Relaxed structures: CsCdF3

In CsCdF3, every Cd atom was replaced by Ca or Hg. Each began in the structure of CsCdF3, and the atoms and the lattice relaxed within its symmetry.

CsCdF3 (Pm-3m), relaxed in WC (SIESTA):
{"group": "Pm-3m", "cell": {"a": 4.433}, "sites": [["Cd", "1b", 0.5, 0.5, 0.5], ["Cs", "1a", 0, 0, 0], ["F", "3c", 0, 0.5, 0.5]]}

CsCaF3 (Pm-3m), relaxed in WC (SIESTA):
{"group": "Pm-3m", "cell": {"a": 4.468}, "sites": [["Ca", "1b", 0.5, 0.5, 0.5], ["Cs", "1a", 0, 0, 0], ["F", "3c", 0, 0.5, 0.5]]}

CsHgF3 (Pm-3m), relaxed in WC (SIESTA):
{"group": "Pm-3m", "cell": {"a": 4.531}, "sites": [["Cs", "1a", 0, 0, 0], ["F", "3c", 0, 0.5, 0.5], ["Hg", "1b", 0.5, 0.5, 0.5]]}

CsHgF3 (Pm-3m), held on the lattice of CsCdF3, relaxed in WC (SIESTA):
{"group": "Pm-3m", "cell": {"a": 4.433}, "sites": [["Cs", "1a", 0, 0, 0], ["F", "3c", 0, 0.5, 0.5], ["Hg", "1b", 0.5, 0.5, 0.5]]}
